Relaxed structures: ZrOS

Biaxial strain was applied to ZrOS in the (001) plane. Positive strain is tensile. The atoms and the rest of the lattice relaxed, so that the only stress is the imposed one.

ZrOS (P213), +0.75% biaxial strain in the (001) plane, relaxed in PBEsol (VASP):
{"group": "P2_12_12_1", "cell": {"a": 5.636, "b": 5.722, "c": 5.722}, "sites": [["O", "4a", 0.156, 0.8432, 0.3454], ["S", "4a", 0.1659, 0.6683, 0.833], ["Zr", "4a", 0.0712, 0.0697, 0.0731]]}

ZrOS (P213), +1.5% biaxial strain in the (001) plane, relaxed in PBEsol (VASP):
{"group": "P2_12_12_1", "cell": {"a": 5.593, "b": 5.765, "c": 5.765}, "sites": [["O", "4a", 0.1558, 0.8426, 0.3471], ["S", "4a", 0.1652, 0.6699, 0.8328], ["Zr", "4a", 0.0715, 0.0684, 0.075]]}

ZrOS (P213), +2.25% biaxial strain in the (001) plane, relaxed in PBEsol (VASP):
{"group": "P2_12_12_1", "cell": {"a": 5.551, "b": 5.808, "c": 5.808}, "sites": [["O", "4a", 0.1554, 0.8422, 0.3488], ["S", "4a", 0.1645, 0.6713, 0.8328], ["Zr", "4a", 0.0718, 0.0673, 0.0769]]}

ZrOS (P213), +2.25% biaxial strain in the (001) plane, other dimensions held, relaxed in PBEsol (VASP):
{"group": "P2_12_12_1", "cell": {"a": 5.68, "b": 5.808, "c": 5.808}, "sites": [["O", "4a", 0.1553, 0.8442, 0.3472], ["S", "4a", 0.1684, 0.6713, 0.8307], ["Zr", "4a", 0.072, 0.0704, 0.0749]]}
